Relaxed structures: Ga5AlP2As4

One point defect at a time was put into Ga5AlP2As4: P vacancy (next to 4 Ga); Al-on-Ga antisite (next to 4 As); As vacancy (next to 1 Al and 3 Ga). The perfect cell has 24 atoms. Its lattice was held, and the atoms relaxed.

A neutral P vacancy (next to 4 Ga) in Ga5AlP2As4 (R3), 24-atom cell, relaxed in PBEsol (VASP):
23
Lattice="3.411 -5.908 0 3.411 5.908 0 -3.411 -1.9693 12.9884" pbc="T T T"
As 0 0 0.716
P 3.411 -1.969 0.794
P 3.411 1.969 0.913
Ga 3.411 -1.969 3.227
Ga 0 0 3.172
Al 3.411 1.969 3.336
As 1.138 -1.915 4.148
As 4.594 -0.028 4.148
As 1.09 1.943 4.148
Ga 1.29 -5.977 6.653
Ga 1.12 -1.802 6.653
Ga 1.001 1.871 6.653
As 0 -3.939 7.326
P 3.411 -1.969 7.38
Ga 0 0 9.2
Ga 0 -3.939 9.761
Al 3.411 -1.969 9.759
As 1.246 -5.896 10.484
As 1.072 -1.881 10.484
As 1.093 1.869 10.484
Ga 1.037 -1.93 12.982
Ga -2.19 0.067 12.982
Ga 1.153 1.863 12.982

A neutral Al-on-Ga antisite (next to 4 As) in Ga5AlP2As4 (R3), 24-atom cell, relaxed in PBEsol (VASP):
24
Lattice="3.411 -5.908 0 3.411 5.908 0 -3.411 -1.9693 12.9884" pbc="T T T"
Ga 4.485 0.01 0.03
Ga 1.177 2.019 0.03
Ga 4.571 3.879 0.03
P 3.411 -1.969 0.797
As 0 0 0.808
P 3.411 1.969 0.837
Ga 3.411 -1.969 3.169
Al 3.411 1.969 3.224
Al 0 0 3.255
As 1.157 -1.97 4.072
As 4.538 -0.017 4.072
As 1.128 1.987 4.072
Ga 1.178 -1.922 6.526
Ga 4.569 -0.059 6.526
Ga 1.076 1.981 6.526
As 0 -3.939 7.304
P 3.411 -1.969 7.332
P 0 0 7.291
Ga 0 -3.939 9.743
Al 3.411 -1.969 9.718
Ga 0 0 9.662
As 1.155 -5.903 10.564
As 1.124 -1.956 10.564
As 1.132 1.951 10.564

A neutral As vacancy (next to 1 Al and 3 Ga) in Ga5AlP2As4 (R3), 24-atom cell, relaxed in PBEsol (VASP):
23
Lattice="3.411 -5.908 0 3.411 5.908 0 -3.411 -1.9693 12.9884" pbc="T T T"
P 3.395 1.831 0.72
P 3.367 -2.11 0.778
As -0.058 -0.086 0.752
Al 3.394 1.901 3.143
Ga 3.411 -1.995 3.177
Ga -0.06 0.004 3.242
As 1.113 -1.999 3.976
As 4.506 -0.028 4.134
As 1.133 1.96 4.094
Ga 1.151 -1.896 6.437
Ga 1.141 -5.888 6.644
Ga 1.109 2.025 6.615
P 0.03 0.014 7.297
P 3.348 -1.922 7.353
As 0.033 -3.824 7.486
Al 3.077 -1.755 9.745
Ga 0.414 -0.159 9.68
Ga 0.213 -3.602 10.051
As 1.298 -5.889 10.484
As 1.096 2.123 10.523
Ga 1.019 -2.153 12.902
Ga -2.258 -0.059 12.924
Ga 1.114 1.83 12.958
